Orthorhombic NbRuPtPd from first principles

This crystal was derived from TaRuPtPd (Pmmm) by replacing Ta by Nb.

Structure relaxed by r2SCAN in our DFT code. Also run on that structure: RPA@r2SCAN (VASP). Relaxed separately: the hybrid HSE06 (our DFT code) and PBEsol (our DFT code).

Computing times, on virtual CPUs of a shared Intel Xeon server
Method | k-points | One run
r2SCAN (our DFT code) | 11×11×10 | 83 s on 1 CPU
PBEsol (our DFT code) | 11×11×10 | 74 s on 1 CPU
SCAN (VASP) | 11×11×10 | not given
TM (VASP) | 11×11×10 | not given
HSE06 (our DFT code) | 9×9×8 | 57 s on 4 CPUs
RPA@r2SCAN (VASP) | n/a | not given
One run is the wall time to compute the 4-atom cell from scratch, at fixed geometry with those k-points, plus any analysis of its bands, orbitals and charges, which differs between methods. The RPA's time for a cell covers about twenty starts of its program, on the primitive cell and several k-meshes, which count as one run.

The RPA's numerical error is about 5 meV per atom in a crystal with a clear gap and 15 in one without, or at times three times that, so it doesn't resolve smaller differences. HSE06 tends to make a metal's bands too wide and its moments too large, so a GGA is often nearer to measurement. The density of states is a broadened average over interpolated bands, and can be 20% or more from the value at the Fermi level itself.

data_NbRuPtPd
_symmetry_space_group_name_H-M 'Pmmm'
_symmetry_Int_Tables_number 47
_cell_length_a 3.831
_cell_length_b 3.879
_cell_length_c 4.049
_cell_angle_alpha 90
_cell_angle_beta 90
_cell_angle_gamma 90
loop_
_atom_site_label
_atom_site_fract_x
_atom_site_fract_y
_atom_site_fract_z
Ru1 0.5 0.5 0
Pd1 0 0.5 0.5
Nb1 0 0 0
Pt1 0.5 0 0.5

Formation energy (eV/atom): r2SCAN gives −0.448, HSE06 gives −0.527, PBEsol gives −0.439, RPA@r2SCAN gives −0.447
Volume per atom (Å³): r2SCAN gives 15.04, HSE06 gives 14.83, PBEsol gives 14.78
Bulk modulus (GPa): PBEsol gives 273
Density of states at E_F (states/eV per atom): r2SCAN gives 0.68, HSE06 gives 0.54, PBEsol gives 0.68
Shear modulus (GPa): PBEsol gives 139
Debye temperature from elasticity (K): PBEsol gives 428
Highest phonon at Γ (cm⁻¹): r2SCAN gives 211, HSE06 gives 221, PBEsol gives 216

It has no band gap in r2SCAN, and the states at the Fermi level are mainly Ru d, Pt d and Pd d. It has none in HSE06 either.

At 0 K, r2SCAN finds no imaginary vibration at the zone centre.